Relaxed structures: Sn3GeO8

In Sn3GeO8, a fraction x of the Ge atoms was replaced by Si. Every composition used one cell of 24 atoms with 2 of these sites, and the atoms and the lattice relaxed.

Sn3SiO8 (Immm), relaxed in LDA (VASP):
{"group": "Immm", "cell": {"a": 6.138, "b": 6.499, "c": 6.515}, "sites": [["O", "4i", 0, 0, 0.199], ["O", "4j", 0, 0.5, 0.291], ["O", "8n", 0.2202, 0.3173, 0], ["Si", "2d", 0, 0.5, 0], ["Sn", "2c", 0, 0, 0.5], ["Sn", "4e", 0.2499, 0.5, 0.5]]}
